Relaxed structures: MgO

In MgO, a fraction x of the Mg atoms was replaced by Cd. Every composition used one cell of 8 atoms with 4 of these sites, and the atoms and the lattice relaxed.

Mg3CdO4 (Pm-3m), relaxed in PBE (SIESTA):
{"group": "Pm-3m", "cell": {"a": 4.46}, "sites": [["Cd", "1a", 0, 0, 0], ["Mg", "3c", 0, 0.5, 0.5], ["O", "1b", 0.5, 0.5, 0.5], ["O", "3d", 0, 0, 0.5]]}
